Relaxed structures: Pt5Ge

In Pt5Ge, every Pt atom was replaced by Rh, Ag, Ir or Au. Each began in the structure of Pt5Ge, and the atoms and the lattice relaxed within its symmetry.

Pt5Ge (C2/m), unstable to distortion according to a learned potential, relaxed in PBEsol (VASP):
{"group": "C2/m", "cell": {"a": 4.406, "b": 9.546, "c": 4.436, "beta": 103.51}, "sites": [["Ge", "2d", 0, 0.5, 0.5], ["Pt", "2a", 0, 0, 0], ["Pt", "4g", 0, 0.3353, 0], ["Pt", "4h", 0, 0.157, 0.5]]}

Ag5Ge (C2/m), relaxed in PBEsol (VASP):
{"group": "C2/m", "cell": {"a": 4.976, "b": 8.586, "c": 4.989, "beta": 109.94}, "sites": [["Ag", "2a", 0, 0, 0], ["Ag", "4g", 0, 0.3347, 0], ["Ag", "4h", 0, 0.167, 0.5], ["Ge", "2d", 0, 0.5, 0.5]]}

Au5Ge (C2/m), relaxed in PBEsol (VASP):
{"group": "C2/m", "cell": {"a": 4.901, "b": 8.583, "c": 4.935, "beta": 91.1}, "sites": [["Au", "2a", 0, 0, 0], ["Au", "4g", 0, 0.3348, 0], ["Au", "4h", 0, 0.1657, 0.5], ["Ge", "2d", 0, 0.5, 0.5]]}

Au5Ge (C2/m), held on the lattice of Pt5Ge, relaxed in PBEsol (VASP):
{"group": "C2/m", "cell": {"a": 4.406, "b": 9.546, "c": 4.436, "beta": 103.51}, "sites": [["Au", "2a", 0, 0, 0], ["Au", "4g", 0, 0.3353, 0], ["Au", "4h", 0, 0.1622, 0.5], ["Ge", "2d", 0, 0.5, 0.5]]}
